CaZrB4C4 (P4/m)

CaZrB4C4 was derived from CaTiB4C4 (P4/m; itself made from YB2C2 by substitution) by replacing Ti by Zr.

How was it computed?
The geometry is from PBEsol (VASP, 520 eV cutoff) under symmetry constraints. Values from the machine-learned potential MACE-MPA-0 follow a separate relaxation.

Computing times, on virtual CPUs of a shared server
Method | k-points | One run
PBEsol (VASP) | 7×7×11 | 2.4 min on 1 CPU
MACE-MPA-0 | n/a | under 1 s on 1 CPU
One run is the wall time to compute the 10-atom cell from scratch, at fixed geometry with those k-points, plus any analysis of its bands, orbitals and charges, which differs between methods.

The density of states is a broadened average over interpolated bands, and can be 20% or more from the value at the Fermi level itself. The formation energy's elemental references include diamond-cubic C.

Where are the atoms?
The crystal is tetragonal (P4/m). Its primitive cell in extended XYZ format, in Å:
10
Lattice="5.3109 0 0 0 -5.3109 0 0 0 -3.3449" pbc="T T T"
B 0.714 -1.924 -1.672
B 4.597 -3.386 -1.672
B 3.386 -0.714 -1.672
B 1.924 -4.597 -1.672
C 1.77 -0.841 -1.672
C 3.54 -4.469 -1.672
C 4.469 -1.77 -1.672
C 0.841 -3.54 -1.672
Ca 2.655 -2.655 0
Zr 0 0 0

What does the calculation predict?
Method | Formation energy (eV/atom) | Volume per atom (Å³) | Bulk modulus (GPa) | Density of states at E_F (states/eV per atom)
PBEsol | −0.367 | 9.43 | n/a | 0.10
MACE-MPA-0 | −0.323 | 9.58 | 206 | n/a

It has no band gap in PBEsol.

What is known of its stability?
At 0 K, MACE-MPA-0 finds no imaginary vibration in a supercell of 80 atoms.